Magnetic moments of Zr3RhCo2Tl3 (P-62c)

The starting structure is that of ZrRhSn (P-62c), with the Rh on one of its sites replaced by Co, and Sn replaced by Tl.

VASP relaxed the atoms and the lattice in PBE, with PBE PAW potentials (Co, Zr_sv, Rh_pv, Tl_d), a 520 eV cutoff, Gaussian smearing of 0.1 eV and 4×4×4 k-points along the computed cell's own vectors. The spins are collinear and spin–orbit coupling is left out, so no moment has an orbital part. An atom's moment is the part within a sphere round it, so the atoms' moments needn't add up to the cell's.

Computing times, on virtual CPUs of a shared server
Method | k-points | Work | Runs | Total CPU time
PBE (VASP) | 4×4×4 | 1 cell of 18 atoms, relaxed | 9 | 3.9 h
A total includes any relaxation, mostly from another method's geometry, and further runs for band edges, spin states, other properties or references, whose cells and meshes can differ.

The PBE formation energy is against the pure elements, each relaxed by the same method, and has no fitted corrections. In a test on known compounds, such values lay typically 0.05 eV per atom from measured enthalpies, and over 0.18 in one case of ten. It doesn't show whether the crystal is stable against other compounds.

The crystal is hexagonal (P-62c). Its 18-atom cell in POSCAR format:
Zr3RhCo2Tl3
1.0
7.405 0 0
-3.7025 6.4129 0
0 0 7.2075
Co Zr Rh Tl
4 6 2 6
Direct
0.6667 0.3333 0.9563
0.6667 0.3333 0.5437
0.3333 0.6667 0.0437
0.3333 0.6667 0.4563
0.6076 0.0086 0.75
0.4011 0.3924 0.75
0.9914 0.5989 0.75
0.5989 0.9914 0.25
0.3924 0.4011 0.25
0.0086 0.6076 0.25
0 0 0.75
0 0 0.25
0.2813 0 0
0.7187 0.7187 0.5
0 0.2813 0.5
0 0.2813 0
0.7187 0.7187 0
0.2813 0 0.5

Spin moments in μB, in the same order of atoms:
PBE: 0.00 0.00 0.00 0.00 0.00 0.00 0.00 0.00 0.00 0.00 0.00 0.00 0.00 0.00 0.00 0.00 0.00 0.00

Net spin moment of the 18-atom cell: PBE gives 0.00 μB
Formation energy: PBE gives −0.143 eV/atom
Volume: PBE gives 19.01 Å³ per atom

In PBE the state given has no atom with a moment of 0.1 μB or more, and no gap or one of under 0.1 eV. Its spins started with sizes of 2.5 μB on Co. The crystal was first relaxed from a start with parallel spins, and two other patterns of signs were then tried at that geometry. Both ended with much the same moments as the first. An order that wasn't tried may lie lower. The relaxation kept the symmetry of the atoms and their starting spins. Any distortions of under 0.02 Å were then averaged out.